Relaxed structures: Lu2O3

Biaxial strain was applied to Lu2O3 in the (010) plane. Positive strain is tensile. The atoms and the rest of the lattice relaxed, so that the only stress is the imposed one.

Lu2O3 (Cmcm), -1% biaxial strain in the (010) plane, relaxed in r2SCAN (VASP):
{"group": "Cmcm", "cell": {"a": 3.142, "b": 10.563, "c": 7.518}, "sites": [["Lu", "4a", 0, 0, 0], ["Lu", "4c", 0, 0.2543, 0.75], ["O", "4c", 0, 0.1022, 0.25], ["O", "8f", 0, 0.3582, 0.071]]}

Lu2O3 (Cmcm), -1% biaxial strain in the (010) plane, relaxed in PBEsol (VASP):
{"group": "Cmcm", "cell": {"a": 3.127, "b": 10.509, "c": 7.476}, "sites": [["Lu", "4a", 0, 0, 0], ["Lu", "4c", 0, 0.2543, 0.75], ["O", "4c", 0, 0.1025, 0.25], ["O", "8f", 0, 0.3581, 0.0711]]}

Lu2O3 (Cmcm), -2% biaxial strain in the (010) plane, relaxed in r2SCAN (VASP):
{"group": "Cmcm", "cell": {"a": 3.11, "b": 10.642, "c": 7.442}, "sites": [["Lu", "4a", 0, 0, 0], ["Lu", "4c", 0, 0.2542, 0.75], ["O", "4c", 0, 0.1024, 0.25], ["O", "8f", 0, 0.3579, 0.0707]]}

Lu2O3 (Cmcm), -2% biaxial strain in the (010) plane, relaxed in PBEsol (VASP):
{"group": "Cmcm", "cell": {"a": 3.095, "b": 10.588, "c": 7.4}, "sites": [["Lu", "4a", 0, 0, 0], ["Lu", "4c", 0, 0.2542, 0.75], ["O", "4c", 0, 0.1027, 0.25], ["O", "8f", 0, 0.3578, 0.0708]]}

Lu2O3 (Cmcm), -3% biaxial strain in the (010) plane, relaxed in r2SCAN (VASP):
{"group": "Cmcm", "cell": {"a": 3.078, "b": 10.718, "c": 7.366}, "sites": [["Lu", "4a", 0, 0, 0], ["Lu", "4c", 0, 0.254, 0.75], ["O", "4c", 0, 0.1027, 0.25], ["O", "8f", 0, 0.3577, 0.0703]]}

Lu2O3 (Cmcm), -3% biaxial strain in the (010) plane, relaxed in PBEsol (VASP):
{"group": "Cmcm", "cell": {"a": 3.064, "b": 10.663, "c": 7.325}, "sites": [["Lu", "4a", 0, 0, 0], ["Lu", "4c", 0, 0.2541, 0.75], ["O", "4c", 0, 0.103, 0.25], ["O", "8f", 0, 0.3576, 0.0704]]}

Lu2O3 (Cmcm), -3% biaxial strain in the (010) plane, other dimensions held, relaxed in r2SCAN (VASP):
{"group": "Cmcm", "cell": {"a": 3.078, "b": 10.492, "c": 7.366}, "sites": [["Lu", "4a", 0, 0, 0], ["Lu", "4c", 0, 0.2539, 0.75], ["O", "4c", 0, 0.1015, 0.25], ["O", "8f", 0, 0.3568, 0.0703]]}

Lu2O3 (Cmcm), -3% biaxial strain in the (010) plane, other dimensions held, relaxed in PBEsol (VASP):
{"group": "Cmcm", "cell": {"a": 3.064, "b": 10.432, "c": 7.325}, "sites": [["Lu", "4a", 0, 0, 0], ["Lu", "4c", 0, 0.2539, 0.75], ["O", "4c", 0, 0.1017, 0.25], ["O", "8f", 0, 0.3567, 0.0704]]}
